Relaxed structures: Ni2In3

The amount of Sc in Ni2In3 was varied, by putting it in place of one Ni atom in cells of 45, 30 and 15 atoms. In each cell the atoms and the lattice relaxed.

Sc substituting for Ni in Ni2In3 (P-3m1), 5.56% Sc, relaxed in r2SCAN:
{"group": "R3m", "cell": {"a": 13.285, "c": 15.938}, "sites": [["In", "3a", 0, 0, 0.0916], ["In", "3a", 0, 0, 0.4423], ["In", "3a", 0, 0, 0.7701], ["In", "9b", 0.0965, 0.5483, 0.8801], ["In", "9b", 0.1106, 0.5553, 0.2229], ["In", "9b", 0.1106, 0.2212, 0.8886], ["In", "9b", 0.2154, 0.4309, 0.0112], ["In", "9b", 0.2205, 0.1103, 0.6728], ["In", "9b", 0.2206, 0.4411, 0.6733], ["In", "18c", 0, 0.328, 0.7723], ["Ni", "3a", 0, 0, 0.6045], ["Ni", "3a", 0, 0, 0.931], ["Ni", "9b", 0.2136, 0.1068, 0.1798], ["Ni", "9b", 0.2159, 0.108, 0.5091], ["Ni", "9b", 0.2221, 0.4443, 0.5084], ["Ni", "18c", 0.0014, 0.3345, 0.604], ["Sc", "3a", 0, 0, 0.2642]]}

Sc substituting for Ni in Ni2In3 (P-3m1), 5.56% Sc, relaxed in PBEsol:
{"group": "R3m", "cell": {"a": 13.204, "c": 15.858}, "sites": [["In", "3a", 0, 0, 0.092], ["In", "3a", 0, 0, 0.4419], ["In", "3a", 0, 0, 0.7699], ["In", "9b", 0.0972, 0.5486, 0.8801], ["In", "9b", 0.1104, 0.5552, 0.2231], ["In", "9b", 0.1107, 0.2214, 0.8885], ["In", "9b", 0.2158, 0.4315, 0.0112], ["In", "9b", 0.2207, 0.4414, 0.6736], ["In", "9b", 0.2207, 0.1104, 0.673], ["In", "18c", 0.0001, 0.3282, 0.7721], ["Ni", "3a", 0, 0, 0.6044], ["Ni", "3a", 0, 0, 0.9309], ["Ni", "9b", 0.2141, 0.1071, 0.1796], ["Ni", "9b", 0.2157, 0.1079, 0.5092], ["Ni", "9b", 0.2222, 0.4444, 0.5087], ["Ni", "18c", 0, 0.3323, 0.9371], ["Sc", "3a", 0, 0, 0.2645]]}

Sc substituting for Ni in Ni2In3 (P-3m1), 5.56% Sc, relaxed in r2SCAN+SOC:
{"group": "R3m", "cell": {"a": 13.281, "c": 15.93}, "sites": [["In", "3a", 0, 0, 0.1091], ["In", "3a", 0, 0, 0.4368], ["In", "3a", 0, 0, 0.7582], ["In", "9b", 0.0964, 0.5482, 0.5467], ["In", "9b", 0.1106, 0.5553, 0.8896], ["In", "9b", 0.1106, 0.2212, 0.5552], ["In", "9b", 0.2154, 0.4308, 0.6778], ["In", "9b", 0.2205, 0.1102, 0.3394], ["In", "9b", 0.2205, 0.4411, 0.34], ["In", "18c", 0.0053, 0.3386, 0.1057], ["Ni", "3a", 0, 0, 0.2713], ["Ni", "3a", 0, 0, 0.5976], ["Ni", "9b", 0.2135, 0.1067, 0.8465], ["Ni", "9b", 0.2159, 0.1079, 0.1757], ["Ni", "9b", 0.2222, 0.4443, 0.175], ["Ni", "18c", 0.0014, 0.3346, 0.2707], ["Sc", "3a", 0, 0, 0.9309]]}

Sc substituting for Ni in Ni2In3 (P-3m1), 5.56% Sc, relaxed in HISS:
{"group": "R3m", "cell": {"a": 13.217, "c": 15.853}, "sites": [["In", "3a", 0, 0, 0.0918], ["In", "3a", 0, 0, 0.4443], ["In", "3a", 0, 0, 0.771], ["In", "9b", 0.0957, 0.5478, 0.8793], ["In", "9b", 0.1104, 0.2207, 0.8881], ["In", "9b", 0.1104, 0.5552, 0.223], ["In", "9b", 0.2146, 0.4292, 0.0109], ["In", "9b", 0.2202, 0.1101, 0.6719], ["In", "9b", 0.2208, 0.4415, 0.6727], ["In", "18c", 0.0004, 0.3276, 0.773], ["Ni", "3a", 0, 0, 0.6058], ["Ni", "3a", 0, 0, 0.9316], ["Ni", "9b", 0.2123, 0.1062, 0.1798], ["Ni", "9b", 0.2157, 0.1079, 0.5082], ["Ni", "9b", 0.2219, 0.4439, 0.5078], ["Ni", "18c", 0, 0.3322, 0.9378], ["Sc", "3a", 0, 0, 0.2657]]}

Sc substituting for Ni in Ni2In3 (P-3m1), 5.56% Sc, relaxed in HSE06:
{"group": "R3m", "cell": {"a": 13.295, "c": 15.933}, "sites": [["In", "3a", 0, 0, 0.1101], ["In", "3a", 0, 0, 0.4374], ["In", "3a", 0, 0, 0.7582], ["In", "9b", 0.0959, 0.5479, 0.5463], ["In", "9b", 0.1104, 0.2209, 0.555], ["In", "9b", 0.1105, 0.5552, 0.8895], ["In", "9b", 0.215, 0.43, 0.6777], ["In", "9b", 0.2201, 0.1101, 0.3388], ["In", "9b", 0.2206, 0.4413, 0.3397], ["In", "18c", 0.0002, 0.3276, 0.4395], ["Ni", "3a", 0, 0, 0.2721], ["Ni", "3a", 0, 0, 0.5978], ["Ni", "9b", 0.212, 0.106, 0.8467], ["Ni", "9b", 0.2157, 0.1079, 0.1751], ["Ni", "9b", 0.222, 0.4439, 0.1747], ["Ni", "18c", 0.0013, 0.3346, 0.271], ["Sc", "3a", 0, 0, 0.9316]]}

Sc substituting for Ni in Ni2In3 (P-3m1), 8.33% Sc, relaxed in r2SCAN:
{"group": "P31m", "cell": {"a": 7.678, "c": 10.723}, "sites": [["In", "1a", 0, 0, 0.1955], ["In", "1a", 0, 0, 0.6714], ["In", "2b", "1/3", "2/3", 0.178], ["In", "2b", "1/3", "2/3", 0.6701], ["In", "3c", 0, 0.3317, 0.4985], ["In", "3c", 0, 0.3562, 0.016], ["In", "3c", 0, 0.6488, 0.8165], ["In", "3c", 0, 0.6614, 0.323], ["Ni", "1a", 0, 0, 0.4338], ["Ni", "2b", "1/3", "2/3", 0.4265], ["Ni", "2b", "1/3", "2/3", 0.9257], ["Ni", "3c", 0, 0.6633, 0.5667], ["Ni", "3c", 0, 0.6879, 0.0661], ["Sc", "1a", 0, 0, 0.9383]]}

Sc substituting for Ni in Ni2In3 (P-3m1), 8.33% Sc, relaxed in PBEsol:
{"group": "P31m", "cell": {"a": 7.63, "c": 10.668}, "sites": [["In", "1a", 0, 0, 0.328], ["In", "1a", 0, 0, 0.8049], ["In", "2b", "1/3", "2/3", 0.3292], ["In", "2b", "1/3", "2/3", 0.8219], ["In", "3c", 0, 0.3385, 0.6774], ["In", "3c", 0, 0.3501, 0.1835], ["In", "3c", 0, 0.6445, 0.9845], ["In", "3c", 0, 0.6682, 0.5014], ["Ni", "1a", 0, 0, 0.5661], ["Ni", "2b", "1/3", "2/3", 0.0738], ["Ni", "2b", "1/3", "2/3", 0.5731], ["Ni", "3c", 0, 0.3124, 0.934], ["Ni", "3c", 0, 0.3366, 0.4335], ["Sc", "1a", 0, 0, 0.0621]]}

Sc substituting for Ni in Ni2In3 (P-3m1), 8.33% Sc, relaxed in r2SCAN+SOC:
{"group": "P31m", "cell": {"a": 7.672, "c": 10.726}, "sites": [["In", "1a", 0, 0, 0.3285], ["In", "1a", 0, 0, 0.8045], ["In", "2b", "1/3", "2/3", 0.3299], ["In", "2b", "1/3", "2/3", 0.8221], ["In", "3c", 0, 0.3387, 0.677], ["In", "3c", 0, 0.3512, 0.1834], ["In", "3c", 0, 0.6438, 0.984], ["In", "3c", 0, 0.6683, 0.5015], ["Ni", "1a", 0, 0, 0.5662], ["Ni", "2b", "1/3", "2/3", 0.0744], ["Ni", "2b", "1/3", "2/3", 0.5735], ["Ni", "3c", 0, 0.3122, 0.9338], ["Ni", "3c", 0, 0.3368, 0.4333], ["Sc", "1a", 0, 0, 0.0617]]}

Sc substituting for Ni in Ni2In3 (P-3m1), 8.33% Sc, relaxed in HISS:
{"group": "P31m", "cell": {"a": 7.626, "c": 10.701}, "sites": [["In", "1a", 0, 0, 0.3307], ["In", "1a", 0, 0, 0.8051], ["In", "2b", "1/3", "2/3", 0.3317], ["In", "2b", "1/3", "2/3", 0.8217], ["In", "3c", 0, 0.3381, 0.676], ["In", "3c", 0, 0.3538, 0.1836], ["In", "3c", 0, 0.6426, 0.9815], ["In", "3c", 0, 0.6678, 0.5017], ["Ni", "1a", 0, 0, 0.5675], ["Ni", "2b", "1/3", "2/3", 0.0744], ["Ni", "2b", "1/3", "2/3", 0.5747], ["Ni", "3c", 0, 0.3106, 0.9342], ["Ni", "3c", 0, 0.3363, 0.4325], ["Sc", "1a", 0, 0, 0.0634]]}

Sc substituting for Ni in Ni2In3 (P-3m1), 8.33% Sc, relaxed in HSE06:
{"group": "P31m", "cell": {"a": 7.673, "c": 10.747}, "sites": [["In", "1a", 0, 0, 0.1954], ["In", "1a", 0, 0, 0.6704], ["In", "2b", "1/3", "2/3", 0.1781], ["In", "2b", "1/3", "2/3", 0.6688], ["In", "3c", 0, 0.332, 0.4985], ["In", "3c", 0, 0.3573, 0.0176], ["In", "3c", 0, 0.6476, 0.8164], ["In", "3c", 0, 0.6615, 0.3236], ["Ni", "1a", 0, 0, 0.4333], ["Ni", "2b", "1/3", "2/3", 0.4256], ["Ni", "2b", "1/3", "2/3", 0.9254], ["Ni", "3c", 0, 0.6635, 0.5672], ["Ni", "3c", 0, 0.6899, 0.0657], ["Sc", "1a", 0, 0, 0.9377]]}

Sc substituting for Ni in Ni2In3 (P-3m1), 16.7% Sc, relaxed in r2SCAN:
15
Lattice="-4.5075 0 -5.3908 2.2538 3.9036 -5.3908 2.2538 -3.9036 -5.3908" pbc="T T T"
In 0.157 0.103 -10.908
Sc -2.254 -1.301 -10.103
Ni 2.254 -1.301 -10.081
Ni 0 2.602 -9.945
In 0.063 -2.663 -8.798
In 2.17 1.277 -8.798
In -2.233 1.386 -8.798
In 2.254 -1.301 -7.466
In 0 2.602 -7.283
In -2.254 -1.301 -7.225
Ni 0.18 -2.526 -6.052
Ni 2.23 1.107 -6.052
Ni -2.41 1.419 -6.052
In -0.168 0.084 -5.518
In 2.265 3.716 -5.518

Sc substituting for Ni in Ni2In3 (P-3m1), 16.7% Sc, relaxed in PBEsol:
15
Lattice="-4.4752 0 -5.3626 2.2376 3.8757 -5.3626 2.2376 -3.8757 -5.3626" pbc="T T T"
In 0.15 0.1 -10.848
Sc -2.238 -1.292 -10.046
Ni 2.238 -1.292 -10.031
Ni 0 2.584 -9.896
In 0.058 -2.639 -8.751
In 2.16 1.269 -8.751
In -2.219 1.37 -8.751
In 2.238 -1.292 -7.422
In -2.238 -1.292 -7.191
In 0 2.584 -7.248
Ni 0.174 -2.509 -6.023
Ni 2.215 1.103 -6.023
Ni -2.39 1.405 -6.023
In -0.162 0.08 -5.486
In 2.249 3.695 -5.486

Sc substituting for Ni in Ni2In3 (P-3m1), 16.7% Sc, relaxed in r2SCAN+SOC:
15
Lattice="-4.5058 0 -5.3898 2.2529 3.9022 -5.3898 2.2529 -3.9022 -5.3898" pbc="T T T"
In 0.156 0.104 -10.908
Sc -2.253 -1.301 -10.1
Ni 2.253 -1.301 -10.078
Ni 0 2.601 -9.944
In 0.064 -2.662 -8.796
In 2.168 1.276 -8.796
In -2.232 1.386 -8.796
In 2.253 -1.301 -7.464
In 0 2.601 -7.282
In -2.253 -1.301 -7.225
Ni 0.18 -2.525 -6.051
Ni 2.229 1.107 -6.051
Ni -2.409 1.419 -6.051
In -0.168 0.084 -5.518
In 2.264 3.715 -5.518

Sc substituting for Ni in Ni2In3 (P-3m1), 16.7% Sc, relaxed in HISS:
15
Lattice="-4.4849 0 -5.3695 2.2425 3.8841 -5.3695 2.2425 -3.8841 -5.3695" pbc="T T T"
In 0.163 0.102 -10.885
Sc -2.242 -1.295 -10.05
Ni 2.242 -1.295 -10.039
Ni 0 2.589 -9.895
In 0.073 -2.652 -8.763
In 2.152 1.263 -8.763
In -2.225 1.389 -8.763
In 2.242 -1.295 -7.43
In -2.242 -1.295 -7.183
In 0 2.589 -7.246
Ni 0.181 -2.501 -6.027
Ni 2.229 1.094 -6.027
Ni -2.409 1.407 -6.027
In -0.17 0.091 -5.515
In 2.249 3.692 -5.515

Sc substituting for Ni in Ni2In3 (P-3m1), 16.7% Sc, relaxed in HSE06:
15
Lattice="-4.5114 0 -5.3924 2.2557 3.907 -5.3924 2.2557 -3.907 -5.3924" pbc="T T T"
In 0.164 0.103 -10.923
Sc -2.256 -1.302 -10.102
Ni 2.256 -1.302 -10.089
Ni 0 2.605 -9.94
In 0.065 -2.664 -8.799
In 2.172 1.276 -8.799
In -2.237 1.388 -8.799
In 2.256 -1.302 -7.469
In 0 2.605 -7.283
In -2.256 -1.302 -7.22
Ni 0.189 -2.514 -6.05
Ni 2.24 1.093 -6.05
Ni -2.429 1.421 -6.05
In -0.172 0.091 -5.531
In 2.263 3.713 -5.531
